Relaxed structures: CaZnSiGeN4

Biaxial strain was applied to CaZnSiGeN4 in the (001) plane. Positive strain is tensile. Indices refer to the conventional cell of the ordered crystal (I-4). The atoms and the rest of the lattice relaxed, so that the only stress is the imposed one.

CaZnSiGeN4 (I-4), relaxed in HSE06 (VASP):
{"group": "I-4", "cell": {"a": 4.863, "c": 8.042}, "sites": [["Ca", "2a", 0, 0, 0], ["Ge", "2b", 0, 0, 0.5], ["N", "8g", 0.1775, 0.2436, 0.3606], ["Si", "2c", 0, 0.5, 0.25], ["Zn", "2d", 0, 0.5, 0.75]]}

CaZnSiGeN4 (I-4), -1% biaxial strain in the (001) plane, relaxed in HSE06 (VASP):
{"group": "I-4", "cell": {"a": 4.814, "c": 8.187}, "sites": [["Ca", "2a", 0, 0, 0], ["Ge", "2b", 0, 0, 0.5], ["N", "8g", 0.1779, 0.2438, 0.361], ["Si", "2c", 0, 0.5, 0.25], ["Zn", "2d", 0, 0.5, 0.75]]}

CaZnSiGeN4 (I-4), -1% biaxial strain in the (001) plane, relaxed in PBEsol (GPAW):
{"group": "I-4", "cell": {"a": 4.813, "c": 8.218}, "sites": [["Ca", "2a", 0, 0, 0], ["Ge", "2b", 0, 0, 0.5], ["N", "8g", 0.1838, 0.2429, 0.3598], ["Si", "2c", 0, 0.5, 0.25], ["Zn", "2d", 0, 0.5, 0.75]]}

CaZnSiGeN4 (I-4), -1% biaxial strain in the (001) plane, relaxed in r2SCAN (VASP):
{"group": "I-4", "cell": {"a": 4.826, "c": 8.172}, "sites": [["Ca", "2a", 0, 0, 0], ["Ge", "2b", 0, 0, 0.5], ["N", "8g", 0.1789, 0.2432, 0.3601], ["Si", "2c", 0, 0.5, 0.25], ["Zn", "2d", 0, 0.5, 0.75]]}

CaZnSiGeN4 (I-4), +1% biaxial strain in the (001) plane, relaxed in HSE06 (VASP):
{"group": "I-4", "cell": {"a": 4.911, "c": 7.895}, "sites": [["Ca", "2a", 0, 0, 0], ["Ge", "2b", 0, 0, 0.5], ["N", "8g", 0.1771, 0.2434, 0.3601], ["Si", "2c", 0, 0.5, 0.25], ["Zn", "2d", 0, 0.5, 0.75]]}

CaZnSiGeN4 (I-4), +1% biaxial strain in the (001) plane, relaxed in PBEsol (GPAW):
{"group": "I-4", "cell": {"a": 4.91, "c": 7.906}, "sites": [["Ca", "2a", 0, 0, 0], ["Ge", "2b", 0, 0, 0.5], ["N", "8g", 0.1831, 0.2423, 0.3587], ["Si", "2c", 0, 0.5, 0.25], ["Zn", "2d", 0, 0.5, 0.75]]}

CaZnSiGeN4 (I-4), +1% biaxial strain in the (001) plane, relaxed in r2SCAN (VASP):
{"group": "I-4", "cell": {"a": 4.923, "c": 7.874}, "sites": [["Ca", "2a", 0, 0, 0], ["Ge", "2b", 0, 0, 0.5], ["N", "8g", 0.1781, 0.2428, 0.3591], ["Si", "2c", 0, 0.5, 0.25], ["Zn", "2d", 0, 0.5, 0.75]]}

CaZnSiGeN4 (I-4), +2% biaxial strain in the (001) plane, relaxed in HSE06 (VASP):
{"group": "I-4", "cell": {"a": 4.96, "c": 7.747}, "sites": [["Ca", "2a", 0, 0, 0], ["Ge", "2b", 0, 0, 0.5], ["N", "8g", 0.1766, 0.2432, 0.3596], ["Si", "2c", 0, 0.5, 0.25], ["Zn", "2d", 0, 0.5, 0.75]]}

CaZnSiGeN4 (I-4), +2% biaxial strain in the (001) plane, relaxed in PBEsol (GPAW):
{"group": "I-4", "cell": {"a": 4.959, "c": 7.748}, "sites": [["Ca", "2a", 0, 0, 0], ["Ge", "2b", 0, 0, 0.5], ["N", "8g", 0.1828, 0.242, 0.358], ["Si", "2c", 0, 0.5, 0.25], ["Zn", "2d", 0, 0.5, 0.75]]}

CaZnSiGeN4 (I-4), +2% biaxial strain in the (001) plane, relaxed in r2SCAN (VASP):
{"group": "I-4", "cell": {"a": 4.972, "c": 7.725}, "sites": [["Ca", "2a", 0, 0, 0], ["Ge", "2b", 0, 0, 0.5], ["N", "8g", 0.1777, 0.2426, 0.3586], ["Si", "2c", 0, 0.5, 0.25], ["Zn", "2d", 0, 0.5, 0.75]]}

CaZnSiGeN4 (I-4), +2% biaxial strain in the (001) plane, other dimensions held, relaxed in HSE06 (VASP):
{"group": "I-4", "cell": {"a": 4.96, "c": 8.042}, "sites": [["Ca", "2a", 0, 0, 0], ["Ge", "2b", 0, 0, 0.5], ["N", "8g", 0.1745, 0.2446, 0.361], ["Si", "2c", 0, 0.5, 0.25], ["Zn", "2d", 0, 0.5, 0.75]]}

CaZnSiGeN4 (I-4), +2% biaxial strain in the (001) plane, other dimensions held, relaxed in PBEsol (GPAW):
{"group": "I-4", "cell": {"a": 4.959, "c": 8.063}, "sites": [["Ca", "2a", 0, 0, 0], ["Ge", "2b", 0, 0, 0.5], ["N", "8g", 0.1804, 0.2437, 0.3598], ["Si", "2c", 0, 0.5, 0.25], ["Zn", "2d", 0, 0.5, 0.75]]}

CaZnSiGeN4 (I-4), +2% biaxial strain in the (001) plane, other dimensions held, relaxed in r2SCAN (VASP):
{"group": "I-4", "cell": {"a": 4.972, "c": 8.023}, "sites": [["Ca", "2a", 0, 0, 0], ["Ge", "2b", 0, 0, 0.5], ["N", "8g", 0.1755, 0.2442, 0.3602], ["Si", "2c", 0, 0.5, 0.25], ["Zn", "2d", 0, 0.5, 0.75]]}
